Relaxed structures: YCu3Ga2

Films of YCu3Ga2 with (10-10) faces were cut to different thicknesses. Each has the bulk's composition, and bare surfaces. The in-plane lattice was held at the bulk's, and all atoms relaxed.

YCu3Ga2 (P63/mmc), relaxed in PBEsol:
{"group": "P6_3/mmc", "cell": {"a": 4.081, "c": 13.055}, "sites": [["Cu", "2a", 0, 0, 0], ["Cu", "4f", "1/3", "2/3", 0.0835], ["Ga", "4f", "1/3", "2/3", 0.6085], ["Y", "2b", 0, 0, 0.25]]}

YCu3Ga2 (P63/mmc), relaxed in r2SCAN+rVV10:
{"group": "P6_3/mmc", "cell": {"a": 4.082, "c": 13.176}, "sites": [["Cu", "2a", 0, 0, 0], ["Cu", "4f", "1/3", "2/3", 0.0822], ["Ga", "4f", "1/3", "2/3", 0.6074], ["Y", "2b", 0, 0, 0.25]]}

The (10-10) surface of YCu3Ga2 (P63/mmc), 3.5 Å film, relaxed in r2SCAN:
12
Lattice="4.0958 0 0 0 13.2451 0 0 0 15.3563" pbc="T T F"
Ga 0 7.465 6.597
Ga 0 12.403 6.597
Cu 0 2.053 6.705
Cu 0 4.57 6.705
Y 2.048 9.934 7.009
Cu 2.048 0 7.678
Cu 2.048 6.623 7.678
Y 2.048 3.311 8.347
Cu 0 8.676 8.651
Cu 0 11.192 8.651
Ga 0 0.842 8.759
Ga 0 5.78 8.759

The (10-10) surface of YCu3Ga2 (P63/mmc), 3.5 Å film, relaxed in PBEsol:
12
Lattice="4.0812 0 0 0 13.0544 0 0 0 15.3563" pbc="T T F"
Ga 0 7.345 6.558
Ga 0 12.237 6.558
Cu 0 2.005 6.732
Cu 0 4.523 6.732
Y 2.041 9.791 7.033
Cu 2.041 0 7.678
Cu 2.041 6.527 7.678
Y 2.041 3.264 8.324
Cu 0 8.532 8.625
Cu 0 11.05 8.625
Ga 0 0.818 8.798
Ga 0 5.71 8.798

The (10-10) surface of YCu3Ga2 (P63/mmc), 7.1 Å film, relaxed in r2SCAN:
24
Lattice="4.0958 0 0 0 13.2451 0 0 0 18.8908" pbc="T T F"
Cu 0 1.021 6.349
Cu 0 5.602 6.349
Ga 0 8 6.711
Ga 0 11.867 6.711
Y 2.048 3.311 7.533
Cu 2.048 6.736 7.522
Cu 2.048 13.131 7.522
Y 2.048 9.934 7.891
Ga 0 1.428 8.631
Ga 0 5.194 8.631
Cu 0 7.672 9.112
Cu 0 12.195 9.112
Cu 2.048 1.05 9.779
Cu 2.048 5.573 9.779
Ga 2.048 8.051 10.26
Ga 2.048 11.817 10.26
Y 0 3.311 10.999
Cu 0 0.114 11.368
Cu 0 6.509 11.368
Y 0 9.934 11.358
Ga 2.048 1.378 12.18
Ga 2.048 5.245 12.18
Cu 2.048 7.643 12.541
Cu 2.048 12.225 12.541

The (10-10) surface of YCu3Ga2 (P63/mmc), 7.1 Å film, relaxed in PBEsol:
24
Lattice="4.0812 0 0 0 13.0544 0 0 0 18.8908" pbc="T T F"
Cu 0 1.028 6.372
Cu 0 5.499 6.372
Ga 0 7.906 6.685
Ga 0 11.676 6.685
Cu 2.041 6.634 7.547
Cu 2.041 12.948 7.547
Y 2.041 3.264 7.552
Y 2.041 9.791 7.902
Ga 0 1.412 8.656
Ga 0 5.115 8.656
Cu 0 7.596 9.084
Cu 0 11.986 9.084
Cu 2.041 1.069 9.807
Cu 2.041 5.459 9.807
Ga 2.041 7.939 10.235
Ga 2.041 11.642 10.235
Y 0 3.264 10.989
Cu 0 0.106 11.344
Cu 0 6.421 11.344
Y 0 9.791 11.339
Ga 2.041 1.378 12.206
Ga 2.041 5.149 12.206
Cu 2.041 7.555 12.519
Cu 2.041 12.027 12.519

The (10-10) surface of YCu3Ga2 (P63/mmc), 10.6 Å film, relaxed in r2SCAN:
36
Lattice="4.0958 0 0 0 13.2451 0 0 0 22.4252" pbc="T T F"
Ga 0 7.909 6.487
Ga 0 11.959 6.487
Cu 0 1.109 6.577
Cu 0 5.513 6.577
Cu 2.048 6.699 7.598
Y 2.048 9.934 7.581
Cu 2.048 13.169 7.598
Y 2.048 3.311 7.736
Ga 0 1.414 8.874
Ga 0 5.209 8.874
Cu 0 7.727 8.89
Cu 0 12.14 8.89
Ga 2.048 8.098 9.987
Ga 2.048 11.77 9.987
Cu 2.048 1.062 10.066
Cu 2.048 5.56 10.066
Cu 0 0 11.213
Y 0 3.311 11.217
Cu 0 6.623 11.213
Y 0 9.934 11.208
Ga 2.048 1.475 12.438
Ga 2.048 5.147 12.438
Cu 2.048 7.685 12.359
Cu 2.048 12.183 12.359
Cu 0 1.105 13.535
Cu 0 5.518 13.535
Ga 0 8.036 13.552
Ga 0 11.831 13.552
Y 2.048 9.934 14.69
Cu 2.048 0.076 14.827
Y 2.048 3.311 14.845
Cu 2.048 6.546 14.827
Cu 0 7.732 15.848
Cu 0 12.136 15.848
Ga 0 1.286 15.939
Ga 0 5.336 15.939

The (10-10) surface of YCu3Ga2 (P63/mmc), 10.6 Å film, relaxed in PBEsol:
36
Lattice="4.0812 0 0 0 13.0544 0 0 0 22.4252" pbc="T T F"
Ga 0 7.804 6.485
Ga 0 11.778 6.485
Cu 0 1.126 6.577
Cu 0 5.401 6.577
Cu 2.041 6.587 7.616
Y 2.041 9.791 7.616
Cu 2.041 12.995 7.616
Y 2.041 3.264 7.746
Ga 0 1.396 8.88
Ga 0 5.131 8.88
Cu 0 7.646 8.889
Cu 0 11.935 8.889
Ga 2.041 7.996 10
Ga 2.041 11.586 10
Cu 2.041 1.063 10.065
Cu 2.041 5.464 10.065
Cu 0 0 11.213
Y 0 3.264 11.203
Cu 0 6.527 11.213
Y 0 9.791 11.222
Ga 2.041 1.468 12.425
Ga 2.041 5.059 12.425
Cu 2.041 7.59 12.36
Cu 2.041 11.992 12.36
Cu 0 1.119 13.536
Cu 0 5.408 13.536
Ga 0 7.924 13.546
Ga 0 11.658 13.546
Y 2.041 9.791 14.679
Cu 2.041 0.06 14.809
Y 2.041 3.264 14.81
Cu 2.041 6.468 14.809
Cu 0 7.653 15.849
Cu 0 11.929 15.849
Ga 0 1.276 15.94
Ga 0 5.251 15.94

The (10-10) surface of YCu3Ga2 (P63/mmc), 10.6 Å film, relaxed in r2SCAN+rVV10:
36
Lattice="4.0818 0 0 0 13.1761 0 0 0 22.4252" pbc="T T F"
Ga 0 7.864 6.494
Ga 0 11.9 6.494
Cu 0 1.116 6.581
Cu 0 5.472 6.581
Cu 2.041 6.654 7.612
Y 2.041 9.882 7.596
Cu 2.041 13.11 7.612
Y 2.041 3.294 7.731
Ga 0 1.405 8.877
Ga 0 5.184 8.877
Cu 0 7.691 8.894
Cu 0 12.073 8.894
Ga 2.041 8.057 9.995
Ga 2.041 11.707 9.995
Cu 2.041 1.057 10.066
Cu 2.041 5.531 10.066
Cu 0 0 11.213
Y 0 3.294 11.211
Cu 0 6.588 11.213
Y 0 9.882 11.215
Ga 2.041 1.469 12.43
Ga 2.041 5.119 12.43
Cu 2.041 7.645 12.359
Cu 2.041 12.119 12.359
Cu 0 1.103 13.531
Cu 0 5.485 13.531
Ga 0 7.993 13.548
Ga 0 11.772 13.548
Y 2.041 9.882 14.694
Cu 2.041 0.066 14.814
Y 2.041 3.294 14.83
Cu 2.041 6.522 14.814
Cu 0 7.704 15.845
Cu 0 12.06 15.845
Ga 0 1.276 15.931
Ga 0 5.312 15.931
